Relaxed structures: Cu2CoSnS4

A uniaxial stress strained Cu2CoSnS4 along [010]. Positive strain is tensile. Indices refer to the conventional cell of the ordered crystal (Fmm2). On the tetragonal axes of the simpler crystal in which Co and Sn aren't told apart, [010] is of the type <100>. The atoms and the rest of the lattice relaxed, so that the only stress is the imposed one.

Cu2CoSnS4 (started in Fmm2), spin-polarized, relaxed in MS2 (VASP):
{"group": "Amm2", "cell": {"a": 7.582, "b": 7.609, "c": 10.721}, "sites": [["Co", "2a", 0, 0, 0.9992], ["Co", "2b", 0.5, 0, 0.4996], ["Cu", "8f", 0.25, 0.2497, 0.2511], ["S", "4c", 0.238, 0, 0.8676], ["S", "4c", 0.262, 0, 0.3679], ["S", "4d", 0, 0.2372, 0.1313], ["S", "4e", 0.5, 0.2375, 0.6314], ["Sn", "2a", 0, 0, 0.5004], ["Sn", "2b", 0.5, 0, 0]]}

Cu2CoSnS4 (Fmm2), -1% uniaxial strain along [010], spin-polarized, relaxed in PBEsol (VASP):
{"group": "Fmm2", "cell": {"a": 7.485, "b": 7.528, "c": 10.54}, "sites": [["Co", "4a", 0, 0, 0.0015], ["Cu", "8b", 0.25, 0.25, 0.2491], ["S", "8c", 0, 0.2264, 0.8684], ["S", "8d", 0.2293, 0, 0.1325], ["Sn", "4a", 0, 0, 0.4984]]}

Cu2CoSnS4 (Fmm2), -2% uniaxial strain along [010], spin-polarized, relaxed in PBEsol (VASP):
{"group": "Fmm2", "cell": {"a": 7.409, "b": 7.53, "c": 10.608}, "sites": [["Co", "4a", 0, 0, 0.0014], ["Cu", "8b", 0.25, 0.25, 0.2484], ["S", "8c", 0, 0.2261, 0.8692], ["S", "8d", 0.2296, 0, 0.1329], ["Sn", "4a", 0, 0, 0.4977]]}

Cu2CoSnS4 (Fmm2), -3% uniaxial strain along [010], spin-polarized, relaxed in PBEsol (VASP):
{"group": "Fmm2", "cell": {"a": 7.334, "b": 7.532, "c": 10.679}, "sites": [["Co", "4a", 0, 0, 0.0014], ["Cu", "8b", 0.25, 0.25, 0.2477], ["S", "8c", 0, 0.2256, 0.8699], ["S", "8d", 0.23, 0, 0.1333], ["Sn", "4a", 0, 0, 0.4968]]}

Cu2CoSnS4 (Fmm2), -3% uniaxial strain along [010], spin-polarized, relaxed in MS2 (VASP):
{"group": "Fmm2", "cell": {"a": 7.352, "b": 7.601, "c": 10.929}, "sites": [["Co", "4a", 0, 0, 0.0006], ["Cu", "8b", 0.25, 0.25, 0.247], ["S", "8c", 0, 0.2363, 0.8705], ["S", "8d", 0.2379, 0, 0.1334], ["Sn", "4a", 0, 0, 0.4978]]}

Cu2CoSnS4 (Fmm2), -3% uniaxial strain along [010], other dimensions held, spin-polarized, relaxed in PBEsol (VASP):
{"group": "Fmm2", "cell": {"a": 7.334, "b": 7.529, "c": 10.468}, "sites": [["Co", "4a", 0, 0, 0.0014], ["Cu", "8b", 0.25, 0.25, 0.2477], ["S", "8c", 0, 0.2251, 0.8696], ["S", "8d", 0.2297, 0, 0.1338], ["Sn", "4a", 0, 0, 0.4965]]}
